KRbRuSe2Cl4 (I-4m2)

This crystal was derived from Cs2RuO2Cl4 (I4/mmm) by replacing Cs by Rb, then replacing 50% of the Rb by K in an ordered pattern, then replacing O by Se.

How was it computed?
r2SCAN: meta-GGA DFT (our DFT code), gave the structure
HSE06: hybrid DFT (VASP), at the r2SCAN geometry
PBEsol: plane-wave DFT (our DFT code), relaxed for itself

Computing times, on virtual CPUs of a shared AMD EPYC server
Method | k-points | One run
r2SCAN (our DFT code) | 5×5×5 | 75 s on 1 CPU
PBEsol (our DFT code) | 5×5×5 | 50 s on 1 CPU
SCAN+rVV10 (VASP) | 5×5×5 | not given
r2SCAN+D3(BJ) (our DFT code) | 5×5×5 | 43 s on 1 CPU
B3LYP (our DFT code) | 3×3×3 | 95 s on 1 CPU
HSE06 (VASP) | 3×3×3 | not given
One run is the wall time to compute the 9-atom cell from scratch, at fixed geometry with those k-points, plus any analysis of its bands, orbitals and charges, which differs between methods.

A machine-learned potential finds that this structure, once disturbed, distorts and gains at least 12 meV per atom.

Where are the atoms?
The crystal is tetragonal (I-4m2). Its primitive cell in extended XYZ format, in Å:
9
Lattice="-3.7671 3.7671 4.2302 3.7671 -3.7671 4.2302 3.7671 3.7671 -4.2302" pbc="T T T"
Se 0 0 2.286
Se 0 0 6.175
Cl 1.726 1.726 0
Cl 2.042 2.042 4.23
Cl 2.042 -2.042 4.23
Cl -2.042 2.042 4.23
Ru 0 0 0
K 0 3.767 2.115
Rb 3.767 0 2.115

What does the calculation predict?
Property | Method and value
Band gap (eV) | r2SCAN gives 0.34, HSE06 gives 0.79, PBEsol gives 0.00
Formation energy (eV/atom) | r2SCAN gives −1.047, PBEsol gives −0.892
Volume per atom (Å³) | r2SCAN gives 26.68, PBEsol gives 24.90
Harmonic-mean electron mass (m_e) | r2SCAN gives 0.752

In r2SCAN the valence edge is mainly Se p and Cl p; the conduction edge is mainly Se p and Ru d. The machine-learned potential MACE-MPA-0 disagrees on the volume per atom, giving 30.15 Å³. The hybrid B3LYP in our DFT code disagrees on the band gap, giving 1.21 eV.

What is known of its stability?
At 0 K, r2SCAN finds it unstable, with imaginary vibration at the zone centre (down to 93i cm⁻¹).